NaLa2TaS6 (P21/c)

NaLa2TaS6 was built from NaLa2TaO6 (P21/c) by replacing O by S.

How was it computed?
r2SCAN: meta-GGA DFT (our DFT code), gave the structure
HSE06: hybrid DFT (our DFT code), at the r2SCAN geometry

Computing times, on virtual CPUs of a shared AMD EPYC server
Method | k-points | One run
r2SCAN (our DFT code) | 5×4×3 | 1.8 min on 2 CPUs
r2SCAN+D3(BJ)-ATM (our DFT code) | 5×4×3 | 84 s on 2 CPUs
M06 (VASP) | 3×2×2 | not given
HSE06 (our DFT code) | 3×2×2 | 1.7 min on 2 CPUs
One run is the wall time to compute the 20-atom cell from scratch, at fixed geometry with those k-points, plus any analysis of its bands, orbitals and charges, which differs between methods.

The formation energy's elemental references include the S8 molecule. A static permittivity above about 25 can be sensitive to the pseudopotential for Ta. Programs then differ by 10 to 40%, and two that agree can share an error.

Where are the atoms?
The crystal is monoclinic (P21/c). Its primitive cell in POSCAR format:
NaLa2TaS6
1.0
6.5609 0 0.0165
0 7.3376 0
-6.3781 0 9.5636
S Na La Ta
12 2 4 2
Direct
0.136 0.6698 0.9441
0.864 0.3302 0.0559
0.864 0.1698 0.5559
0.136 0.8302 0.4441
0.2773 0.2074 0.9341
0.7227 0.7926 0.0659
0.7227 0.7074 0.5659
0.2773 0.2926 0.4341
0.3909 0.541 0.7619
0.6091 0.459 0.2381
0.6091 0.041 0.7381
0.3909 0.959 0.2619
0 0.5 0.5
0 0 0
0.2091 0.6001 0.2471
0.7909 0.3999 0.7529
0.7909 0.1001 0.2529
0.2091 0.8999 0.7471
0.5 0.5 0
0.5 0 0.5

What is known of its stability?
At 0 K, r2SCAN finds no imaginary vibration at the zone centre, though the machine-learned potential MACE-MPA-0+D3(BJ) finds a vibration that is very soft or unstable.

What does the calculation predict?
Property | r2SCAN | HSE06
Band gap (eV) | 1.54 | 2.04
Formation energy (eV/atom) | −1.911 | n/a
Volume per atom (Å³) | 23.06 | n/a
Mean static permittivity | 31.3 | n/a

In r2SCAN the valence edge is mainly S p. M06 typically makes a semiconductor's gap 0.5 eV too wide. The hybrid M06 in the program VASP disagrees on the band gap, giving 2.84 eV.